Relaxed structures: ScAuGe

Biaxial strain was applied to ScAuGe in the (0001) plane. Positive strain is tensile. The atoms and the rest of the lattice relaxed, so that the only stress is the imposed one.

ScAuGe (P63mc), -1% biaxial strain in the (0001) plane, relaxed in PBEsol (our DFT code):
{"group": "P6_3mc", "cell": {"a": 4.267, "c": 6.84}, "sites": [["Au", "2b", "1/3", "2/3", 0.6994], ["Ge", "2b", "1/3", "2/3", 0.2986], ["Sc", "2a", 0, 0, 0.0012]]}

ScAuGe (P63mc), -1% biaxial strain in the (0001) plane, relaxed in PBE (Quantum ESPRESSO):
{"group": "P6_3mc", "cell": {"a": 4.321, "c": 6.959}, "sites": [["Au", "2b", "1/3", "2/3", 0.6987], ["Ge", "2b", "1/3", "2/3", 0.2996], ["Sc", "2a", 0, 0, 0.0009]]}

ScAuGe (P63mc), -0.5% biaxial strain in the (0001) plane, relaxed in PBEsol (our DFT code):
{"group": "P6_3mc", "cell": {"a": 4.289, "c": 6.812}, "sites": [["Au", "2b", "1/3", "2/3", 0.6995], ["Ge", "2b", "1/3", "2/3", 0.2981], ["Sc", "2a", 0, 0, 0.0016]]}

ScAuGe (P63mc), -0.5% biaxial strain in the (0001) plane, relaxed in PBE (Quantum ESPRESSO):
{"group": "P6_3mc", "cell": {"a": 4.343, "c": 6.931}, "sites": [["Au", "2b", "1/3", "2/3", 0.6987], ["Ge", "2b", "1/3", "2/3", 0.2991], ["Sc", "2a", 0, 0, 0.0014]]}

ScAuGe (P63mc), +0.5% biaxial strain in the (0001) plane, relaxed in PBEsol (our DFT code):
{"group": "P6_3mc", "cell": {"a": 4.332, "c": 6.76}, "sites": [["Au", "2b", "1/3", "2/3", 0.6995], ["Ge", "2b", "1/3", "2/3", 0.297], ["Sc", "2a", 0, 0, 0.0027]]}

ScAuGe (P63mc), +0.5% biaxial strain in the (0001) plane, relaxed in PBE (Quantum ESPRESSO):
{"group": "P6_3mc", "cell": {"a": 4.387, "c": 6.879}, "sites": [["Au", "2b", "1/3", "2/3", 0.6986], ["Ge", "2b", "1/3", "2/3", 0.2981], ["Sc", "2a", 0, 0, 0.0025]]}

ScAuGe (P63mc), +1% biaxial strain in the (0001) plane, relaxed in PBEsol (our DFT code):
{"group": "P6_3mc", "cell": {"a": 4.353, "c": 6.736}, "sites": [["Au", "2b", "1/3", "2/3", 0.6994], ["Ge", "2b", "1/3", "2/3", 0.2965], ["Sc", "2a", 0, 0, 0.0032]]}

ScAuGe (P63mc), +1% biaxial strain in the (0001) plane, relaxed in PBE (Quantum ESPRESSO):
{"group": "P6_3mc", "cell": {"a": 4.409, "c": 6.854}, "sites": [["Au", "2b", "1/3", "2/3", 0.6985], ["Ge", "2b", "1/3", "2/3", 0.2976], ["Sc", "2a", 0, 0, 0.0031]]}

ScAuGe (P63mc), +1% biaxial strain in the (0001) plane, relaxed in r2SCAN (our DFT code):
{"group": "P6_3mc", "cell": {"a": 4.367, "c": 6.862}, "sites": [["Au", "2b", "1/3", "2/3", 0.6966], ["Ge", "2b", "1/3", "2/3", 0.2991], ["Sc", "2a", 0, 0, 0.0035]]}

ScAuGe (P63mc), +1% biaxial strain in the (0001) plane, other dimensions held, relaxed in PBEsol (our DFT code):
{"group": "P6_3mc", "cell": {"a": 4.353, "c": 6.785}, "sites": [["Au", "2b", "1/3", "2/3", 0.6988], ["Ge", "2b", "1/3", "2/3", 0.2972], ["Sc", "2a", 0, 0, 0.0032]]}

ScAuGe (P63mc), +1% biaxial strain in the (0001) plane, other dimensions held, relaxed in PBE (Quantum ESPRESSO):
{"group": "P6_3mc", "cell": {"a": 4.409, "c": 6.904}, "sites": [["Au", "2b", "1/3", "2/3", 0.6979], ["Ge", "2b", "1/3", "2/3", 0.2982], ["Sc", "2a", 0, 0, 0.0031]]}
